Relaxed structures: CsSbCl6

In CsSbCl6, every Sb atom was replaced by As, Nb or Bi. Each began in the structure of CsSbCl6, and the atoms and the lattice relaxed within its symmetry.

CsSbCl6 (R-3m), unstable to distortion according to a learned potential, relaxed in HSE06 (VASP):
{"group": "R-3m", "cell": {"a": 7.094, "c": 19.214}, "sites": [["Cl", "18h", 0.0175, 0.5087, 0.0952], ["Cs", "3a", 0, 0, 0], ["Sb", "3b", 0, 0, 0.5]]}

CsSbCl6 (R-3m), unstable to distortion according to a learned potential, relaxed in PBEsol (VASP):
{"group": "R-3m", "cell": {"a": 6.94, "c": 18.767}, "sites": [["Cl", "18h", 0.0089, 0.5044, 0.093], ["Cs", "3a", 0, 0, 0], ["Sb", "3b", 0, 0, 0.5]]}

CsSbCl6 (R-3m), unstable to distortion according to a learned potential, relaxed in r2SCAN (VASP):
{"group": "R-3m", "cell": {"a": 6.977, "c": 18.88}, "sites": [["Cl", "18h", 0.0107, 0.5054, 0.0937], ["Cs", "3a", 0, 0, 0], ["Sb", "3b", 0, 0, 0.5]]}

CsAsCl6 (R-3m), unstable to distortion according to a learned potential, relaxed in PBEsol (VASP):
{"group": "R-3m", "cell": {"a": 6.798, "c": 18.081}, "sites": [["As", "3b", 0, 0, 0.5], ["Cl", "18h", 0.0195, 0.5097, 0.0945], ["Cs", "3a", 0, 0, 0]]}

CsAsCl6 (R-3m), unstable to distortion according to a learned potential, relaxed in r2SCAN (VASP):
{"group": "R-3m", "cell": {"a": 6.836, "c": 18.249}, "sites": [["As", "3b", 0, 0, 0.5], ["Cl", "18h", 0.0212, 0.5106, 0.0953], ["Cs", "3a", 0, 0, 0]]}

CsNbCl6 (R-3m), unstable to distortion according to a learned potential, relaxed in PBEsol (VASP):
{"group": "R-3m", "cell": {"a": 6.824, "c": 18.605}, "sites": [["Cl", "18h", 0.0082, 0.5041, 0.0937], ["Cs", "3a", 0, 0, 0], ["Nb", "3b", 0, 0, 0.5]]}

CsNbCl6 (R-3m), unstable to distortion according to a learned potential, relaxed in r2SCAN (VASP):
{"group": "R-3m", "cell": {"a": 6.897, "c": 18.776}, "sites": [["Cl", "18h", 0.01, 0.505, 0.0941], ["Cs", "3a", 0, 0, 0], ["Nb", "3b", 0, 0, 0.5]]}

CsBiCl6 (R-3m), unstable to distortion according to a learned potential, relaxed in PBEsol (VASP):
{"group": "R-3m", "cell": {"a": 7.02, "c": 19.07}, "sites": [["Bi", "3b", 0, 0, 0.5], ["Cl", "18h", 0.0002, 0.5001, 0.9093], ["Cs", "3a", 0, 0, 0]]}

CsBiCl6 (R-3m), unstable to distortion according to a learned potential, relaxed in r2SCAN (VASP):
{"group": "R-3m", "cell": {"a": 7.077, "c": 19.221}, "sites": [["Bi", "3b", 0, 0, 0.5], ["Cl", "18h", 0.0019, 0.5009, 0.0915], ["Cs", "3a", 0, 0, 0]]}

CsBiCl6 (R-3m), held on the lattice of CsSbCl6, relaxed in HSE06 (VASP):
{"group": "R-3m", "cell": {"a": 7.103, "c": 19.226}, "sites": [["Bi", "3b", 0, 0, 0.5], ["Cl", "18h", 0.0057, 0.5028, 0.0923], ["Cs", "3a", 0, 0, 0]]}

CsBiCl6 (R-3m), held on the lattice of CsSbCl6, relaxed in PBEsol (VASP):
{"group": "R-3m", "cell": {"a": 6.94, "c": 18.766}, "sites": [["Bi", "3b", 0, 0, 0.5], ["Cl", "18h", 0.0039, 0.5019, 0.9102], ["Cs", "3a", 0, 0, 0]]}

CsBiCl6 (R-3m), held on the lattice of CsSbCl6, relaxed in r2SCAN (VASP):
{"group": "R-3m", "cell": {"a": 6.976, "c": 18.883}, "sites": [["Bi", "3b", 0, 0, 0.5], ["Cl", "18h", 0.0024, 0.5012, 0.9095], ["Cs", "3a", 0, 0, 0]]}
